Relaxed structures: TiTaNbRu3

Biaxial strain was applied to TiTaNbRu3 in the (001) plane. Positive strain is tensile. Indices refer to the conventional cell of the ordered crystal (Pmm2). The atoms and the rest of the lattice relaxed, so that the only stress is the imposed one.

TiTaNbRu3 (Pmm2), -0.75% biaxial strain in the (001) plane, relaxed in PBEsol:
{"group": "Pmm2", "cell": {"a": 3.026, "b": 6.049, "c": 9.81}, "sites": [["Nb", "1c", 0.5, 0, 0.8332], ["Nb", "1d", 0.5, 0.5, 0.1681], ["Ru", "2g", 0, 0.2439, 0.0153], ["Ru", "2g", 0, 0.2452, 0.334], ["Ru", "2g", 0, 0.2453, 0.6512], ["Ta", "1d", 0.5, 0.5, 0.4975], ["Ta", "1d", 0.5, 0.5, 0.8334], ["Ti", "1c", 0.5, 0, 0.1708], ["Ti", "1c", 0.5, 0, 0.4959]]}

TiTaNbRu3 (Pmm2), -1.5% biaxial strain in the (001) plane, relaxed in PBEsol:
{"group": "Pmm2", "cell": {"a": 3.003, "b": 6.003, "c": 9.893}, "sites": [["Nb", "1c", 0.5, 0, 0.8332], ["Nb", "1d", 0.5, 0.5, 0.1686], ["Ru", "2g", 0, 0.2443, 0.0156], ["Ru", "2g", 0, 0.2452, 0.334], ["Ru", "2g", 0, 0.2453, 0.6509], ["Ta", "1d", 0.5, 0.5, 0.4973], ["Ta", "1d", 0.5, 0.5, 0.8334], ["Ti", "1c", 0.5, 0, 0.171], ["Ti", "1c", 0.5, 0, 0.4956]]}

TiTaNbRu3 (Pmm2), -2.25% biaxial strain in the (001) plane, relaxed in PBEsol:
{"group": "Pmm2", "cell": {"a": 2.98, "b": 5.958, "c": 9.971}, "sites": [["Nb", "1c", 0.5, 0, 0.8331], ["Nb", "1d", 0.5, 0.5, 0.169], ["Ru", "2g", 0, 0.2445, 0.0156], ["Ru", "2g", 0, 0.2451, 0.334], ["Ru", "2g", 0, 0.2452, 0.6508], ["Ta", "1d", 0.5, 0.5, 0.4971], ["Ta", "1d", 0.5, 0.5, 0.8334], ["Ti", "1c", 0.5, 0, 0.1711], ["Ti", "1c", 0.5, 0, 0.4955]]}

TiTaNbRu3 (Pmm2), -2.25% biaxial strain in the (001) plane, other dimensions held, relaxed in PBEsol:
{"group": "Pmm2", "cell": {"a": 2.98, "b": 5.958, "c": 9.714}, "sites": [["Nb", "1c", 0.5, 0, 0.8333], ["Nb", "1d", 0.5, 0.5, 0.1684], ["Ru", "2g", 0, 0.2435, 0.0146], ["Ru", "2g", 0, 0.2441, 0.3339], ["Ru", "2g", 0, 0.2446, 0.652], ["Ta", "1d", 0.5, 0.5, 0.4973], ["Ta", "1d", 0.5, 0.5, 0.8335], ["Ti", "1c", 0.5, 0, 0.1708], ["Ti", "1c", 0.5, 0, 0.4958]]}
